Relaxed structures: CuSn3O4

Biaxial strain was applied to CuSn3O4 in the (100) plane. Positive strain is tensile. Indices refer to the conventional cell of the ordered crystal (P4mm). The atoms and the rest of the lattice relaxed, so that the only stress is the imposed one.

CuSn3O4 (P4mm), relaxed in LDA (SIESTA):
{"group": "P4mm", "cell": {"a": 3.794, "c": 8.584}, "sites": [["Cu", "1a", 0, 0, 0.4283], ["O", "2c", 0, 0.5, 0.0062], ["O", "2c", 0, 0.5, 0.4689], ["Sn", "1a", 0, 0, 0.8729], ["Sn", "1b", 0.5, 0.5, 0.1454], ["Sn", "1b", 0.5, 0.5, 0.6033]]}

CuSn3O4 (P4mm), +1.5% biaxial strain in the (100) plane, relaxed in rev-vdW-DF2 (VASP):
{"group": "Pmm2", "cell": {"a": 3.802, "b": 3.902, "c": 9.2}, "sites": [["Cu", "1a", 0, 0, 0.4357], ["O", "1b", 0, 0.5, 0.0008], ["O", "1b", 0, 0.5, 0.472], ["O", "1c", 0.5, 0, 0.0063], ["O", "1c", 0.5, 0, 0.4762], ["Sn", "1a", 0, 0, 0.8781], ["Sn", "1d", 0.5, 0.5, 0.1321], ["Sn", "1d", 0.5, 0.5, 0.5988]]}

CuSn3O4 (P4mm), +3% biaxial strain in the (100) plane, relaxed in rev-vdW-DF2 (VASP):
{"group": "Pmm2", "cell": {"a": 3.763, "b": 3.96, "c": 9.336}, "sites": [["Cu", "1a", 0, 0, 0.4383], ["O", "1b", 0, 0.5, 0.4716], ["O", "1b", 0, 0.5, 0.997], ["O", "1c", 0.5, 0, 0.0076], ["O", "1c", 0.5, 0, 0.4798], ["Sn", "1a", 0, 0, 0.8787], ["Sn", "1d", 0.5, 0.5, 0.1286], ["Sn", "1d", 0.5, 0.5, 0.5984]]}

CuSn3O4 (P4mm), +3% biaxial strain in the (100) plane, relaxed in LDA (SIESTA):
{"group": "Pmm2", "cell": {"a": 3.712, "b": 3.907, "c": 8.847}, "sites": [["Cu", "1a", 0, 0, 0.4322], ["O", "1b", 0, 0.5, 0.4665], ["O", "1b", 0, 0.5, 0.9995], ["O", "1c", 0.5, 0, 0.0109], ["O", "1c", 0.5, 0, 0.4752], ["Sn", "1a", 0, 0, 0.8753], ["Sn", "1d", 0.5, 0.5, 0.1396], ["Sn", "1d", 0.5, 0.5, 0.6009]]}

CuSn3O4 (P4mm), +4.5% biaxial strain in the (100) plane, relaxed in rev-vdW-DF2 (VASP):
{"group": "Pmm2", "cell": {"a": 3.726, "b": 4.018, "c": 9.472}, "sites": [["Cu", "1a", 0, 0, 0.4408], ["O", "1b", 0, 0.5, 0.4713], ["O", "1b", 0, 0.5, 0.9935], ["O", "1c", 0.5, 0, 0.0087], ["O", "1c", 0.5, 0, 0.4833], ["Sn", "1a", 0, 0, 0.8794], ["Sn", "1d", 0.5, 0.5, 0.1251], ["Sn", "1d", 0.5, 0.5, 0.598]]}

CuSn3O4 (P4mm), +4.5% biaxial strain in the (100) plane, relaxed in LDA (SIESTA):
{"group": "Pmm2", "cell": {"a": 3.675, "b": 3.964, "c": 8.976}, "sites": [["Cu", "1a", 0, 0, 0.434], ["O", "1b", 0, 0.5, 0.4654], ["O", "1b", 0, 0.5, 0.9964], ["O", "1c", 0.5, 0, 0.013], ["O", "1c", 0.5, 0, 0.4782], ["Sn", "1a", 0, 0, 0.8766], ["Sn", "1d", 0.5, 0.5, 0.1367], ["Sn", "1d", 0.5, 0.5, 0.5997]]}

CuSn3O4 (P4mm), +4.5% biaxial strain in the (100) plane, other dimensions held, relaxed in rev-vdW-DF2 (VASP):
{"group": "Pmm2", "cell": {"a": 3.845, "b": 4.018, "c": 9.472}, "sites": [["Cu", "1a", 0, 0, 0.4446], ["O", "1b", 0, 0.5, 0.4741], ["O", "1b", 0, 0.5, 0.9965], ["O", "1c", 0.5, 0, 0.005], ["O", "1c", 0.5, 0, 0.4809], ["Sn", "1a", 0, 0, 0.8808], ["Sn", "1d", 0.5, 0.5, 0.123], ["Sn", "1d", 0.5, 0.5, 0.5953]]}

CuSn3O4 (P4mm), +4.5% biaxial strain in the (100) plane, other dimensions held, relaxed in LDA (SIESTA):
{"group": "Pmm2", "cell": {"a": 3.793, "b": 3.964, "c": 8.976}, "sites": [["Cu", "1a", 0, 0, 0.4372], ["O", "1b", 0, 0.5, 0.0008], ["O", "1b", 0, 0.5, 0.4671], ["O", "1c", 0.5, 0, 0.0101], ["O", "1c", 0.5, 0, 0.4742], ["Sn", "1a", 0, 0, 0.8793], ["Sn", "1d", 0.5, 0.5, 0.1356], ["Sn", "1d", 0.5, 0.5, 0.5958]]}
